Relaxed structures: HfTi2NbN4

One point defect at a time was put into HfTi2NbN4: N vacancy (next to 2 Hf, 1 Nb and 3 Ti); Hf-on-Ti antisite; Ti-on-Nb antisite. The perfect cell has 32 atoms. Its lattice was held, and the atoms relaxed.

HfTi2NbN4 (P-1), relaxed in r2SCAN:
{"group": "P-1", "cell": {"a": 3.067, "b": 5.324, "c": 5.392, "alpha": 80.16, "beta": 90.0, "gamma": 73.26}, "sites": [["Hf", "1d", 0.5, 0, 0], ["N", "2i", 0.1311, 0.7375, 0.8819], ["N", "2i", 0.3672, 0.265, 0.6288], ["Nb", "1b", 0, 0, 0.5], ["Ti", "2i", 0.2599, 0.482, 0.2628]]}

HfTi2NbN4 (P-1), relaxed in PBEsol:
{"group": "P-1", "cell": {"a": 3.051, "b": 5.292, "c": 5.34, "alpha": 99.73, "beta": 90.0, "gamma": 106.76}, "sites": [["Hf", "1d", 0.5, 0, 0], ["N", "2i", 0.132, 0.2638, 0.88], ["N", "2i", 0.3684, 0.7364, 0.6265], ["Nb", "1b", 0, 0, 0.5], ["Ti", "2i", 0.256, 0.5132, 0.2607]]}

A neutral N vacancy (next to 2 Hf, 1 Nb and 3 Ti) in HfTi2NbN4 (P-1), 32-atom cell, relaxed in r2SCAN:
31
Lattice="-5.0986 -4.5999 0.017 -4.1539 1.5333 -5.2915 0.9446 -6.1332 -5.3085" pbc="T T T"
Ti -5.943 -6.146 -9.195
N -7.276 -7.686 -8.635
Nb -3.661 -1.591 -7.958
Nb -3.679 -4.537 -7.925
N -5.122 -6.152 -7.281
N -5.182 -3.054 -7.253
N -5.201 -9.198 -7.227
Ti -6.568 -7.677 -6.739
Ti -1.44 -6.12 -6.675
Ti -6.505 -4.591 -6.664
N -2.688 -7.663 -5.934
N -2.683 -4.601 -5.9
N -7.812 -3.07 -5.896
N -2.675 -1.532 -5.925
Hf -4.148 -9.209 -5.294
Hf -4.142 -6.125 -5.309
Hf -4.138 -3.072 -5.308
Hf -4.165 -0.002 -5.31
N -0.508 -6.142 -4.66
N -5.588 -1.53 -4.659
N -5.602 -4.608 -4.64
Ti -1.842 -4.697 -3.884
Ti -6.846 -3.048 -3.897
Ti -1.848 -1.484 -3.876
N -3.079 -3.053 -3.381
N -3.198 -6.12 -3.287
N -3.199 0 -3.3
Nb -4.602 -4.469 -2.632
Nb -4.624 -1.634 -2.633
N -0.948 -1.508 -2.005
Ti -2.402 -3.078 -1.393

A neutral N vacancy (next to 2 Hf, 1 Nb and 3 Ti) in HfTi2NbN4 (P-1), 32-atom cell, relaxed in PBEsol:
31
Lattice="-5.0675 -4.577 0.0104 -4.1353 1.5257 -5.2481 0.9322 -6.1026 -5.2585" pbc="T T T"
Ti -5.935 -6.107 -9.132
N -7.272 -7.643 -8.551
Nb -3.668 -4.548 -7.859
Nb -8.703 -6.129 -7.847
N -5.148 -9.147 -7.193
N -5.11 -6.122 -7.222
N -5.133 -3.04 -7.216
Ti -6.519 -7.638 -6.684
Ti -1.421 -6.099 -6.606
Ti -6.467 -4.57 -6.599
N -2.673 -7.627 -5.882
N -2.664 -4.577 -5.859
N -7.76 -3.048 -5.861
N -2.655 -1.531 -5.872
Hf -4.12 -9.166 -5.259
Hf -4.118 -6.084 -5.273
Hf -4.122 -3.055 -5.259
Hf -4.145 -0.004 -5.265
N -0.513 -6.103 -4.61
N -5.581 -4.584 -4.603
N -5.575 -1.526 -4.611
Ti -1.864 -4.668 -3.852
Ti -6.837 -3.044 -3.878
Ti -1.866 -1.464 -3.856
N -3.179 -6.098 -3.266
N -3.097 -3.046 -3.325
N -3.174 0.011 -3.275
Nb -4.59 -4.503 -2.616
Nb -4.588 -1.58 -2.613
N -0.955 -1.514 -1.995
Ti -2.36 -3.057 -1.373

A neutral Hf-on-Ti antisite in HfTi2NbN4 (P-1), 32-atom cell, relaxed in r2SCAN:
32
Lattice="-5.0986 -4.5999 0.017 -4.1539 1.5333 -5.2915 0.9446 -6.1332 -5.3085" pbc="T T T"
Ti -5.89 -6.113 -9.179
N -7.345 -7.662 -8.596
Nb -3.722 -7.556 -7.964
Nb -3.677 -4.677 -7.94
N -5.105 -9.196 -7.274
N -5.092 -3.088 -7.305
N -5.196 -6.123 -7.218
Ti -6.54 -7.66 -6.683
Ti -1.459 -6.094 -6.7
Ti -6.563 -4.661 -6.682
N -2.738 -7.649 -5.92
N -2.695 -4.594 -5.925
N -7.827 -3.085 -5.912
N -2.711 -1.544 -5.92
Hf -4.185 -9.197 -5.267
Hf -4.155 -6.129 -5.284
Hf -4.128 -3.077 -5.284
Hf -4.138 0.005 -5.272
N -5.611 -7.669 -4.657
N -0.501 -6.137 -4.676
N -5.604 -4.58 -4.679
N -5.605 -1.552 -4.637
Ti -1.772 -4.632 -3.943
Ti -6.874 -3.099 -3.864
Ti -1.72 -1.513 -3.921
N -3.107 -6.127 -3.353
N -3.215 -3.066 -3.326
N -3.114 -0.015 -3.345
Nb -4.664 -4.708 -2.66
Nb -4.603 -7.564 -2.646
N -1.021 -1.5 -1.936
Hf -2.351 -3.068 -1.36

A neutral Hf-on-Ti antisite in HfTi2NbN4 (P-1), 32-atom cell, relaxed in PBEsol:
32
Lattice="-5.0675 -4.577 0.0104 -4.1353 1.5257 -5.2481 0.9322 -6.1026 -5.2585" pbc="T T T"
Ti -5.904 -6.083 -9.113
N -7.305 -7.625 -8.522
Nb -3.706 -7.56 -7.887
Nb -3.661 -4.628 -7.876
N -5.093 -9.153 -7.215
N -5.149 -6.093 -7.183
N -5.072 -3.083 -7.249
Ti -6.489 -7.623 -6.617
Ti -1.428 -6.074 -6.626
Ti -6.503 -4.625 -6.616
N -2.719 -7.601 -5.868
N -2.681 -4.575 -5.886
N -7.781 -3.078 -5.867
N -2.69 -1.533 -5.88
Hf -4.162 -9.153 -5.229
Hf -4.139 -6.097 -5.241
Hf -4.116 -3.061 -5.246
Hf -4.122 0.002 -5.231
N -5.59 -7.626 -4.614
N -0.514 -6.111 -4.625
N -5.587 -4.562 -4.632
N -5.581 -1.538 -4.584
Ti -1.78 -4.599 -3.919
Ti -1.75 -1.504 -3.902
Ti -6.851 -3.074 -3.847
N -3.118 -6.096 -3.302
N -3.19 -3.045 -3.305
N -3.122 -0.015 -3.295
Nb -4.583 -7.566 -2.627
Nb -4.628 -4.643 -2.639
N -0.989 -1.491 -1.948
Hf -2.329 -3.053 -1.343

A neutral Ti-on-Nb antisite in HfTi2NbN4 (P-1), 32-atom cell, relaxed in r2SCAN:
{"group": "P-1", "cell": {"a": 6.867, "b": 6.9, "c": 8.166, "alpha": 74.81, "beta": 65.44, "gamma": 72.77}, "sites": [["Hf", "2i", 0.1249, 0.375, 0.1254], ["Hf", "2i", 0.3764, 0.1255, 0.3748], ["N", "2i", 0.0261, 0.2191, 0.4108], ["N", "2i", 0.0999, 0.6572, 0.2187], ["N", "2i", 0.1434, 0.0907, 0.0397], ["N", "2i", 0.2239, 0.5388, 0.8421], ["N", "2i", 0.2763, 0.9595, 0.6573], ["N", "2i", 0.3437, 0.4121, 0.4646], ["N", "2i", 0.3929, 0.8413, 0.2888], ["N", "2i", 0.4731, 0.2896, 0.0921], ["Nb", "1d", 0.5, 0, 0], ["Nb", "2i", 0.251, 0.2473, 0.7511], ["Ti", "1g", 0, 0.5, 0.5], ["Ti", "2i", 0.0566, 0.9271, 0.3121], ["Ti", "2i", 0.1933, 0.8253, 0.9388], ["Ti", "2i", 0.3137, 0.675, 0.5613], ["Ti", "2i", 0.4392, 0.5746, 0.1892]]}

A neutral Ti-on-Nb antisite in HfTi2NbN4 (P-1), 32-atom cell, relaxed in PBEsol:
{"group": "P-1", "cell": {"a": 6.828, "b": 6.854, "c": 8.109, "alpha": 74.95, "beta": 65.28, "gamma": 72.7}, "sites": [["Hf", "2i", 0.1249, 0.3749, 0.1254], ["Hf", "2i", 0.3757, 0.1259, 0.3752], ["N", "2i", 0.0246, 0.2183, 0.4116], ["N", "2i", 0.0991, 0.6577, 0.2196], ["N", "2i", 0.1462, 0.0895, 0.0377], ["N", "2i", 0.2257, 0.5387, 0.8407], ["N", "2i", 0.2746, 0.9604, 0.659], ["N", "2i", 0.3436, 0.4126, 0.4653], ["N", "2i", 0.396, 0.8404, 0.2871], ["N", "2i", 0.4753, 0.2888, 0.0906], ["Nb", "1d", 0.5, 0, 0], ["Nb", "2i", 0.25, 0.2489, 0.7504], ["Ti", "1g", 0, 0.5, 0.5], ["Ti", "2i", 0.0591, 0.9287, 0.3119], ["Ti", "2i", 0.1903, 0.8225, 0.9395], ["Ti", "2i", 0.3133, 0.6773, 0.5608], ["Ti", "2i", 0.4374, 0.5719, 0.1898]]}
